Computed properties of Ge6SSe3Te2 (C2/m)

The starting structure is that of Ge2SeTe (R-3m), with 1/3 of the Te replaced by S in one ordered arrangement.

VASP relaxed the cell in r2SCAN, with PBE PAW potentials (S, Ge_d, Se, Te), a 500 eV cutoff, Gaussian smearing of 0.02 eV. That geometry also served for the hybrid HSE06 (VASP). A copy was also relaxed with PBEsol (GPAW).

Computing times, on virtual CPUs of a shared Intel Xeon server
Method | k-points | One run
r2SCAN (VASP) | 7×4×7 | not given
r2SCAN (GPAW) | 7×4×7 | 7.8 min on 8 CPUs
PBEsol (GPAW) | 7×4×7 | 3.9 min on 4 CPUs
rSCAN (GPAW) | 7×4×7 | 11 min on 6 CPUs
HSE06 (VASP) | 4×2×4 | not given
One run is the wall time to compute the 12-atom cell from scratch, at fixed geometry with those k-points, plus any analysis of its bands, orbitals and charges, which differs between methods.

A machine-learned potential finds that this structure, once disturbed, distorts and gains at least 36 meV per atom. Spin-orbit coupling is left out of the properties listed below, though the crystal holds Te. The formation energy's elemental references include the S8 molecule.

Band gap (eV): r2SCAN gives 0.00, HSE06 gives 0.22, PBEsol gives 0.00
Formation energy (eV/atom): r2SCAN gives −0.065, PBEsol gives −0.181
Volume per atom (Å³): r2SCAN gives 23.36, PBEsol gives 22.40

It has no band gap in r2SCAN.

The polar vibrations of monochalcogenides of Ge, Sn or Pb are sensitive to the pseudopotential, the basis and, with a narrow gap or none, the k-mesh. Under one functional, two programs can differ on them by tens of cm⁻¹, and even on whether the cell is stable, so a difference between methods needn't come from the functional. At 0 K, local-orbital PBEsol in the program CP2K finds it unstable, with imaginary vibration at the zone centre (down to 101i cm⁻¹).

The crystal is monoclinic, C2/m (No. 12), with a = 17.660 Å, b = 4.034 Å, c = 8.109 Å, β = 103.9°. Its sites are S 2c (0, 0, 1/2); Ge 4i (0.1626, 0, 0.584), 4i (0.1606, 0, 0.108), 4i (0.5018, 0, 0.262); Se 2a (0, 0, 0), 4i (0.3298, 0, 0.669); Te 4i (0.3350, 0, 0.168).